Relaxed structures: Ga4P3N

One point defect at a time was put into Ga4P3N: Ga-on-P antisite; N interstitial; Cu interstitial. The perfect cell has 32 atoms. Its lattice was held, and the atoms relaxed.

A neutral Ga-on-P antisite in Ga4P3N (P-43m), 32-atom cell, relaxed in PBE (VASP):
{"group": "I-42m", "cell": {"a": 10.54, "c": 10.54}, "sites": [["Ga", "2a", 0, 0, 0], ["Ga", "8i", 0.1317, 0.1317, 0.3827], ["Ga", "8i", 0.1468, 0.1468, 0.8991], ["Ga", "16j", 0.1327, 0.3617, 0.6161], ["N", "8i", 0.2407, 0.2407, 0.5026], ["P", "2b", 0, 0, 0.5], ["P", "4c", 0, 0.5, 0], ["P", "16j", 0.0009, 0.2474, 0.7558]]}

A neutral N interstitial in Ga4P3N (P-43m), 32-atom cell, relaxed in PBE (VASP):
33
Lattice="-5.27 -5.27 -5.27 -5.27 5.27 5.27 5.27 5.27 -5.27" pbc="T T T"
Ga -2.473 -0.077 -7.851
Ga -0.286 2.764 -7.548
P 1.321 1.343 -6.538
N -1.44 3.948 -6.417
Ga -2.545 -2.427 -5.579
Ga -2.609 2.711 -5.3
Ga -0.18 5.201 -5.304
N -3.997 -1.346 -4.908
P -6.519 -3.869 -3.957
P -6.452 1.151 -3.967
P -1.361 1.227 -3.958
P -3.962 3.938 -3.89
P 1.325 3.951 -3.947
P -4.093 -1.057 -3.308
Ga -0.141 2.697 -2.59
Ga -7.772 -0.154 -2.504
Ga -5.356 2.691 -2.519
Ga -2.566 5.195 -2.548
Ga -2.293 -0.138 -2.268
N -1.387 3.921 -1.443
N -6.542 3.96 -1.408
P 1.335 6.6 -1.38
P -3.94 1.282 -1.263
N -1.174 9.193 -1.158
Ga -0.123 5.049 -0.391
Ga -2.525 2.77 -0.13
Ga -5.38 5.124 -0.14
Ga -2.439 7.961 -0.028
Ga -0.013 10.451 -0.042
P -6.695 1.458 1.316
P -3.945 3.958 1.314
Ga -5.369 2.772 2.758
P -3.945 6.564 3.891

A neutral Cu interstitial in Ga4P3N (P-43m), 32-atom cell, relaxed in PBE (VASP):
{"group": "I-43m", "cell": {"a": 10.54}, "sites": [["Cu", "2a", 0, 0, 0], ["Ga", "8c", 0.144, 0.144, 0.856], ["Ga", "24g", 0.1341, 0.1341, 0.3633], ["N", "8c", 0.2457, 0.2457, 0.2457], ["P", "12d", 0, 0.25, 0.5], ["P", "12e", 0, 0, 0.246]]}
